Crystal record: CaPt2GaSi (I4mm)

This crystal was derived from CaRh2GaSi (I4mm) by replacing Rh by Pt.

Structure relaxed by r2SCAN in our DFT code. Relaxed separately: the hybrid HSE06 (our DFT code).

Computing times, on virtual CPUs of a shared AMD EPYC server
Method | k-points | One run
r2SCAN (our DFT code) | 9×9×9 | 65 s on 1 CPU
rMS-RPBEl (VASP) | 9×9×9 | not given
LAK (VASP) | 9×9×9 | not given
HSE06 (our DFT code) | 7×7×7 | 60 s on 4 CPUs
One run is the wall time to compute the 5-atom cell from scratch, at fixed geometry with those k-points, plus any analysis of its bands, orbitals and charges, which differs between methods.

A machine-learned potential finds that this structure, once disturbed, distorts and gains at least 8 meV per atom. The plasma energy is the unscreened one, from the bands' slopes on the Fermi surface, which was sampled on a fine grid of its own, and not on the k-mesh. It is not the plasmon's energy, which is shifted by transitions between bands. Among metals that have been measured, Drude fits to optical data mostly come within 10% of such values for simple and noble metals. They are up to about 40% lower for transition metals and their compounds, and lower still for strongly correlated ones. The mean over directions is a root mean square. Spin-orbit coupling can matter with Pt: in tests on metals with 5d elements, it lowered the plasma energy by 5% typically and 17% at most. The product ρλ of resistivity and mean free path follows from the Fermi surface alone, which was sampled on a fine grid of its own, and not on the k-mesh. It assumes one mean free path λ for all electrons, and gives neither ρ nor λ by itself. The smaller it is, the less resistivity a thin film's or wire's surfaces add. As a guide to real films it is rough: among metals that have been measured, fits to resistivity against thickness match it for some, and are larger for most, at times tenfold. The mean over directions is a harmonic one, and can be far from the value in any one direction: here the values in the basal plane and along c differ by a factor of up to 1.7. Spin-orbit coupling can matter with Pt: in tests on W and Pt, it raised ρλ by 10 to 25%. HSE06 tends to make a metal's bands too wide and its moments too large, so a GGA is often nearer to measurement.

The crystal is tetragonal, I4mm (No. 107), with a = 4.175 Å, c = 10.287 Å. Its sites are Si 2a (0, 0, 0.3750); Ca 2a (0, 0, 0.9995); Ga 2a (0, 0, 0.6159); Pt 4b (0, 1/2, 0.2572).

At 0 K, the machine-learned potential PET-OMat-S finds almost no stiffness against one strain.

Formation energy (eV/atom): r2SCAN gives −0.935, HSE06 gives −0.950
Volume per atom (Å³): r2SCAN gives 17.93, HSE06 gives 17.84
Drude plasma energy (mean over directions), in eV: r2SCAN gives 4.94
Resistivity times mean free path, ρλ (mean over directions), in 10⁻¹⁶ Ω m²: r2SCAN gives 12.0

It has no band gap in r2SCAN. It has none in HSE06 either.